Relaxed structures: LaSc2NO2

In LaSc2NO2, every Sc atom was replaced by Y or Lu. Each began in the structure of LaSc2NO2, and the atoms and the lattice relaxed within its symmetry.

LaSc2NO2 (P-3m1), relaxed in LDA (VASP):
{"group": "P-3m1", "cell": {"a": 3.193, "c": 8.335}, "sites": [["La", "1a", 0, 0, 0], ["N", "1b", 0, 0, 0.5], ["O", "2d", "1/3", "2/3", 0.7887], ["Sc", "2d", "1/3", "2/3", 0.3504]]}

LaSc2NO2 (P-3m1), relaxed in BEEF-vdW (VASP):
{"group": "P-3m1", "cell": {"a": 3.265, "c": 8.581}, "sites": [["La", "1a", 0, 0, 0], ["N", "1b", 0, 0, 0.5], ["O", "2d", "1/3", "2/3", 0.7847], ["Sc", "2d", "1/3", "2/3", 0.3517]]}

LaSc2NO2 (P-3m1), relaxed in r2SCAN+SOC (our DFT code):
{"group": "P-3m1", "cell": {"a": 3.236, "c": 8.535}, "sites": [["La", "1a", 0, 0, 0], ["N", "1b", 0, 0, 0.5], ["O", "2d", "1/3", "2/3", 0.7829], ["Sc", "2d", "1/3", "2/3", 0.3509]]}

LaY2NO2 (P-3m1), relaxed in PBEsol (our DFT code):
{"group": "P-3m1", "cell": {"a": 3.431, "c": 8.638}, "sites": [["La", "1a", 0, 0, 0], ["N", "1b", 0, 0, 0.5], ["O", "2d", "1/3", "2/3", 0.8062], ["Y", "2d", "1/3", "2/3", 0.3415]]}

LaY2NO2 (P-3m1), relaxed in LDA (VASP):
{"group": "P-3m1", "cell": {"a": 3.407, "c": 8.562}, "sites": [["La", "1a", 0, 0, 0], ["N", "1b", 0, 0, 0.5], ["O", "2d", "1/3", "2/3", 0.8072], ["Y", "2d", "1/3", "2/3", 0.3413]]}

LaY2NO2 (P-3m1), relaxed in BEEF-vdW (VASP):
{"group": "P-3m1", "cell": {"a": 3.477, "c": 8.844}, "sites": [["La", "1a", 0, 0, 0], ["N", "1b", 0, 0, 0.5], ["O", "2d", "1/3", "2/3", 0.8001], ["Y", "2d", "1/3", "2/3", 0.3429]]}

LaY2NO2 (P-3m1), relaxed in r2SCAN+SOC (our DFT code):
{"group": "P-3m1", "cell": {"a": 3.455, "c": 8.801}, "sites": [["La", "1a", 0, 0, 0], ["N", "1b", 0, 0, 0.5], ["O", "2d", "1/3", "2/3", 0.7975], ["Y", "2d", "1/3", "2/3", 0.3417]]}

LaLu2NO2 (P-3m1), relaxed in PBEsol (our DFT code):
{"group": "P-3m1", "cell": {"a": 3.347, "c": 8.602}, "sites": [["La", "1a", 0, 0, 0], ["Lu", "2d", "1/3", "2/3", 0.3451], ["N", "1b", 0, 0, 0.5], ["O", "2d", "1/3", "2/3", 0.7955]]}

LaLu2NO2 (P-3m1), relaxed in LDA (VASP):
{"group": "P-3m1", "cell": {"a": 3.323, "c": 8.523}, "sites": [["La", "1a", 0, 0, 0], ["Lu", "2d", "1/3", "2/3", 0.3451], ["N", "1b", 0, 0, 0.5], ["O", "2d", "1/3", "2/3", 0.7973]]}

LaLu2NO2 (P-3m1), relaxed in BEEF-vdW (VASP):
{"group": "P-3m1", "cell": {"a": 3.408, "c": 8.819}, "sites": [["La", "1a", 0, 0, 0], ["Lu", "2d", "1/3", "2/3", 0.3459], ["N", "1b", 0, 0, 0.5], ["O", "2d", "1/3", "2/3", 0.7901]]}

LaLu2NO2 (P-3m1), relaxed in r2SCAN+SOC (our DFT code):
{"group": "P-3m1", "cell": {"a": 3.371, "c": 8.736}, "sites": [["La", "1a", 0, 0, 0], ["Lu", "2d", "1/3", "2/3", 0.3452], ["N", "1b", 0, 0, 0.5], ["O", "2d", "1/3", "2/3", 0.788]]}

LaY2NO2 (P-3m1), held on the lattice of LaSc2NO2, relaxed in r2SCAN (our DFT code):
{"group": "P-3m1", "cell": {"a": 3.236, "c": 8.533}, "sites": [["La", "1a", 0, 0, 0], ["N", "1b", 0, 0, 0.5], ["O", "2d", "1/3", "2/3", 0.8054], ["Y", "2d", "1/3", "2/3", 0.3414]]}

LaY2NO2 (P-3m1), held on the lattice of LaSc2NO2, relaxed in PBEsol (our DFT code):
{"group": "P-3m1", "cell": {"a": 3.216, "c": 8.406}, "sites": [["La", "1a", 0, 0, 0], ["N", "1b", 0, 0, 0.5], ["O", "2d", "1/3", "2/3", 0.8088], ["Y", "2d", "1/3", "2/3", 0.3411]]}

LaY2NO2 (P-3m1), held on the lattice of LaSc2NO2, relaxed in LDA (VASP):
{"group": "P-3m1", "cell": {"a": 3.194, "c": 8.335}, "sites": [["La", "1a", 0, 0, 0], ["N", "1b", 0, 0, 0.5], ["O", "2d", "1/3", "2/3", 0.8093], ["Y", "2d", "1/3", "2/3", 0.341]]}

LaY2NO2 (P-3m1), held on the lattice of LaSc2NO2, relaxed in BEEF-vdW (VASP):
{"group": "P-3m1", "cell": {"a": 3.265, "c": 8.581}, "sites": [["La", "1a", 0, 0, 0], ["N", "1b", 0, 0, 0.5], ["O", "2d", "1/3", "2/3", 0.8063], ["Y", "2d", "1/3", "2/3", 0.3423]]}

LaY2NO2 (P-3m1), held on the lattice of LaSc2NO2, relaxed in r2SCAN+SOC (our DFT code):
{"group": "P-3m1", "cell": {"a": 3.236, "c": 8.535}, "sites": [["La", "1a", 0, 0, 0], ["N", "1b", 0, 0, 0.5], ["O", "2d", "1/3", "2/3", 0.8056], ["Y", "2d", "1/3", "2/3", 0.3415]]}
